Relaxed structures: SrNbO3

In SrNbO3, every Nb atom was replaced by Ti or Zr. Each began in the structure of SrNbO3, and the atoms and the lattice relaxed within its symmetry.

SrTiO3 (Pm-3m), held on the lattice of SrNbO3, relaxed in PBE (VASP):
{"group": "Pm-3m", "cell": {"a": 4.062}, "sites": [["O", "3d", 0, 0, 0.5], ["Sr", "1b", 0.5, 0.5, 0.5], ["Ti", "1a", 0, 0, 0]]}
